Relaxed structures: ScCu2Ga

In ScCu2Ga, every Ga atom was replaced by Al or In. Each began in the structure of ScCu2Ga, and the atoms and the lattice relaxed within its symmetry.

ScCu2Ga (Fm-3m), relaxed in PBEsol (VASP):
{"group": "Fm-3m", "cell": {"a": 6.101}, "sites": [["Cu", "8c", 0.25, 0.25, 0.25], ["Ga", "4a", 0, 0, 0], ["Sc", "4b", 0, 0, 0.5]]}

ScCu2Ga (Fm-3m), relaxed in LDA (GPAW):
{"group": "Fm-3m", "cell": {"a": 6.031}, "sites": [["Cu", "8c", 0.25, 0.25, 0.25], ["Ga", "4a", 0, 0, 0], ["Sc", "4b", 0, 0, 0.5]]}

ScCu2In (Fm-3m), relaxed in PBEsol (VASP):
{"group": "Fm-3m", "cell": {"a": 6.321}, "sites": [["Cu", "8c", 0.25, 0.25, 0.25], ["In", "4a", 0, 0, 0], ["Sc", "4b", 0, 0, 0.5]]}

ScCu2Al (Fm-3m), held on the lattice of ScCu2Ga, relaxed in PBEsol (VASP):
{"group": "Fm-3m", "cell": {"a": 6.102}, "sites": [["Al", "4a", 0, 0, 0], ["Cu", "8c", 0.25, 0.25, 0.25], ["Sc", "4b", 0, 0, 0.5]]}

ScCu2Al (Fm-3m), held on the lattice of ScCu2Ga, relaxed in LDA (GPAW):
{"group": "Fm-3m", "cell": {"a": 6.032}, "sites": [["Al", "4a", 0, 0, 0], ["Cu", "8c", 0.25, 0.25, 0.25], ["Sc", "4b", 0, 0, 0.5]]}
